Computed properties of ZrSi5Ge6 (C222)

ZrSi5Ge6 was modelled from SnSi5Ge6 (C222; itself made from SiGe by substitution) by replacing Sn by Zr.

VASP relaxed the cell in r2SCAN, with PBE PAW potentials (Si, Ge_d, Zr_sv), a 500 eV cutoff, Gaussian smearing of 0.1 eV. That geometry also served for the hybrid HSE06 (VASP). A copy was also relaxed with PBEsol (GPAW).

Computing times, on virtual CPUs of a shared Intel Xeon server
Method | k-points | One run
r2SCAN (VASP) | 6×6×6 | not given
PBEsol (GPAW) | 6×6×6 | 2.7 min on 6 CPUs
HSE06 (VASP) | 6×6×6 | not given
One run is the wall time to compute the 12-atom cell from scratch, at fixed geometry with those k-points, plus any analysis of its bands, orbitals and charges, which differs between methods. HSE06 (VASP) takes its exact exchange from every second k-point along each axis.

Property | Method and value
Band gap (eV) | r2SCAN gives 0.48, HSE06 gives 0.89, PBEsol gives 0.09
Formation energy (eV/atom) | r2SCAN gives 0.154, PBEsol gives 0.185
Volume per atom (Å³) | r2SCAN gives 22.67, PBEsol gives 22.68
Harmonic-mean electron mass (m_e) | r2SCAN gives 0.415

In r2SCAN the gap is indirect; the valence edge is mainly Ge p and Zr d; the conduction edge is mainly Zr d. The tight-binding model GFN1-xTB has no result, as it failed a test of convergence.

At 0 K, the machine-learned potential PET-OMat-S finds no imaginary vibration in a supercell of 24 atoms. In r2SCAN it is unstable against its elements.

data_ZrSi5Ge6
_symmetry_space_group_name_H-M 'C222'
_symmetry_Int_Tables_number 21
_cell_length_a 5.614
_cell_length_b 17.149
_cell_length_c 5.652
_cell_angle_alpha 90
_cell_angle_beta 90
_cell_angle_gamma 90
loop_
_atom_site_label
_atom_site_fract_x
_atom_site_fract_y
_atom_site_fract_z
Si1 0 0.5 0.5
Si2 0 0.3324 0
Si3 0 0.1721 0.5
Ge1 0.263 0.0908 0.732
Ge2 0.25 0.25 0.2394
Zr1 0 0 0

Zr has 4 Ge at 2.63 Å; Si has 4 Ge at 2.41 to 2.43 Å.